Relaxed structures: Ga3AlO6

A uniaxial stress strained Ga3AlO6 along [001]. Positive strain is tensile. Indices refer to the conventional cell of the ordered crystal (Cm). The atoms and the rest of the lattice relaxed, so that the only stress is the imposed one.

Ga3AlO6 (Cm), relaxed in LDA (CP2K):
{"group": "Cm", "cell": {"a": 12.05, "b": 2.986, "c": 5.742, "beta": 103.98}, "sites": [["Al", "2a", 0.1595, 0.5, 0.316], ["Ga", "2a", 0.0949, 0, 0.7997], ["Ga", "2a", 0.3406, 0, 0.6829], ["Ga", "2a", 0.4108, 0.5, 0.2057], ["O", "2a", 0.0013, 0.5, 0.2569], ["O", "2a", 0.0039, 0.5, 0.7435], ["O", "2a", 0.1646, 0, 0.1197], ["O", "2a", 0.1711, 0, 0.5527], ["O", "2a", 0.323, 0.5, 0.4322], ["O", "2a", 0.3304, 0.5, 0.8907]]}

Ga3AlO6 (Cm), -2% uniaxial strain along [001], relaxed in PBEsol (VASP):
{"group": "Cm", "cell": {"a": 12.277, "b": 3.005, "c": 5.659, "beta": 103.27}, "sites": [["Al", "2a", 0.3397, 0, 0.6856], ["Ga", "2a", 0.0851, 0, 0.7904], ["Ga", "2a", 0.1604, 0.5, 0.3153], ["Ga", "2a", 0.41, 0.5, 0.2046], ["O", "2a", 0.1667, 0, 0.105], ["O", "2a", 0.1776, 0, 0.5706], ["O", "2a", 0.328, 0.5, 0.4441], ["O", "2a", 0.3371, 0.5, 0.8852], ["O", "2a", 0.4966, 0, 0.7405], ["O", "2a", 0.4987, 0, 0.2587]]}

Ga3AlO6 (Cm), -2% uniaxial strain along [001], relaxed in LDA (CP2K):
{"group": "Cm", "cell": {"a": 12.181, "b": 2.985, "c": 5.627, "beta": 103.27}, "sites": [["Al", "2a", 0.1607, 0.5, 0.3145], ["Ga", "2a", 0.0907, 0, 0.7961], ["Ga", "2a", 0.3392, 0, 0.6845], ["Ga", "2a", 0.4145, 0.5, 0.2094], ["O", "2a", 0.0011, 0.5, 0.7415], ["O", "2a", 0.0039, 0.5, 0.2587], ["O", "2a", 0.1641, 0, 0.116], ["O", "2a", 0.1718, 0, 0.554], ["O", "2a", 0.3223, 0.5, 0.4306], ["O", "2a", 0.3317, 0.5, 0.8949]]}

Ga3AlO6 (Cm), -1% uniaxial strain along [001], relaxed in PBEsol (VASP):
{"group": "Cm", "cell": {"a": 12.212, "b": 3.006, "c": 5.717, "beta": 103.63}, "sites": [["Al", "2a", 0.3403, 0, 0.6849], ["Ga", "2a", 0.0869, 0, 0.7921], ["Ga", "2a", 0.1597, 0.5, 0.316], ["Ga", "2a", 0.4081, 0.5, 0.2029], ["O", "2a", 0.1673, 0, 0.1069], ["O", "2a", 0.1772, 0, 0.5698], ["O", "2a", 0.3283, 0.5, 0.4448], ["O", "2a", 0.3369, 0.5, 0.8834], ["O", "2a", 0.4974, 0, 0.2578], ["O", "2a", 0.4979, 0, 0.7414]]}

Ga3AlO6 (Cm), -1% uniaxial strain along [001], relaxed in LDA (CP2K):
{"group": "Cm", "cell": {"a": 12.116, "b": 2.986, "c": 5.685, "beta": 103.63}, "sites": [["Al", "2a", 0.1601, 0.5, 0.3153], ["Ga", "2a", 0.0928, 0, 0.7979], ["Ga", "2a", 0.3399, 0, 0.6836], ["Ga", "2a", 0.4126, 0.5, 0.2075], ["O", "2a", 0.0025, 0.5, 0.7424], ["O", "2a", 0.0026, 0.5, 0.2578], ["O", "2a", 0.1643, 0, 0.1179], ["O", "2a", 0.1714, 0, 0.5534], ["O", "2a", 0.3227, 0.5, 0.4313], ["O", "2a", 0.331, 0.5, 0.8927]]}

Ga3AlO6 (Cm), +1% uniaxial strain along [001], relaxed in PBEsol (VASP):
{"group": "Cm", "cell": {"a": 12.083, "b": 3.007, "c": 5.832, "beta": 104.3}, "sites": [["Al", "2a", 0.1587, 0.5, 0.3162], ["Ga", "2a", 0.0958, 0, 0.8005], ["Ga", "2a", 0.3415, 0, 0.6828], ["Ga", "2a", 0.4095, 0.5, 0.2045], ["O", "2a", 0.0052, 0.5, 0.7443], ["O", "2a", 0.1637, 0, 0.1197], ["O", "2a", 0.171, 0, 0.5538], ["O", "2a", 0.3235, 0.5, 0.4318], ["O", "2a", 0.3314, 0.5, 0.8897], ["O", "2a", 0.4997, 0, 0.2567]]}

Ga3AlO6 (Cm), +1% uniaxial strain along [001], relaxed in LDA (CP2K):
{"group": "Cm", "cell": {"a": 11.982, "b": 2.986, "c": 5.799, "beta": 104.31}, "sites": [["Al", "2a", 0.159, 0.5, 0.3165], ["Ga", "2a", 0.097, 0, 0.8015], ["Ga", "2a", 0.3412, 0, 0.6822], ["Ga", "2a", 0.4089, 0.5, 0.2039], ["O", "2a", 0.0001, 0.5, 0.2557], ["O", "2a", 0.0052, 0.5, 0.745], ["O", "2a", 0.165, 0, 0.1212], ["O", "2a", 0.1707, 0, 0.5519], ["O", "2a", 0.3235, 0.5, 0.433], ["O", "2a", 0.3295, 0.5, 0.8889]]}

Ga3AlO6 (Cm), +2% uniaxial strain along [001], relaxed in PBEsol (VASP):
{"group": "Cm", "cell": {"a": 12.015, "b": 3.007, "c": 5.89, "beta": 104.61}, "sites": [["Al", "2a", 0.1583, 0.5, 0.3167], ["Ga", "2a", 0.0979, 0, 0.8023], ["Ga", "2a", 0.342, 0, 0.6822], ["Ga", "2a", 0.4076, 0.5, 0.2028], ["O", "2a", 0.0065, 0.5, 0.7457], ["O", "2a", 0.1642, 0, 0.1211], ["O", "2a", 0.1706, 0, 0.553], ["O", "2a", 0.3239, 0.5, 0.4328], ["O", "2a", 0.3305, 0.5, 0.8881], ["O", "2a", 0.4985, 0, 0.2554]]}

Ga3AlO6 (Cm), +2% uniaxial strain along [001], relaxed in LDA (CP2K):
{"group": "Cm", "cell": {"a": 11.911, "b": 2.986, "c": 5.857, "beta": 104.62}, "sites": [["Al", "2a", 0.1586, 0.5, 0.3171], ["Ga", "2a", 0.0992, 0, 0.8033], ["Ga", "2a", 0.3417, 0, 0.6816], ["Ga", "2a", 0.4069, 0.5, 0.2021], ["O", "2a", 0.0066, 0.5, 0.7467], ["O", "2a", 0.1656, 0, 0.1227], ["O", "2a", 0.1702, 0, 0.5509], ["O", "2a", 0.324, 0.5, 0.4341], ["O", "2a", 0.3286, 0.5, 0.8873], ["O", "2a", 0.4988, 0, 0.2542]]}

Ga3AlO6 (Cm), +2% uniaxial strain along [001], other dimensions held, relaxed in PBEsol (VASP):
{"group": "Cm", "cell": {"a": 12.163, "b": 3.007, "c": 5.89, "beta": 104.23}, "sites": [["Al", "2a", 0.1583, 0.5, 0.3167], ["Ga", "2a", 0.096, 0, 0.8011], ["Ga", "2a", 0.3418, 0, 0.682], ["Ga", "2a", 0.4092, 0.5, 0.2038], ["O", "2a", 0.0055, 0.5, 0.7439], ["O", "2a", 0.1623, 0, 0.1198], ["O", "2a", 0.1714, 0, 0.5551], ["O", "2a", 0.3231, 0.5, 0.4305], ["O", "2a", 0.333, 0.5, 0.8894], ["O", "2a", 0.4994, 0, 0.2577]]}

Ga3AlO6 (Cm), +2% uniaxial strain along [001], other dimensions held, relaxed in LDA (CP2K):
{"group": "Cm", "cell": {"a": 12.066, "b": 2.986, "c": 5.857, "beta": 104.27}, "sites": [["Al", "2a", 0.1585, 0.5, 0.317], ["Ga", "2a", 0.0971, 0, 0.8019], ["Ga", "2a", 0.3415, 0, 0.6813], ["Ga", "2a", 0.4086, 0.5, 0.2034], ["O", "2a", 0.0055, 0.5, 0.7444], ["O", "2a", 0.1634, 0, 0.1212], ["O", "2a", 0.1712, 0, 0.5533], ["O", "2a", 0.323, 0.5, 0.4316], ["O", "2a", 0.3314, 0.5, 0.8887], ["O", "2a", 0.4997, 0, 0.2572]]}
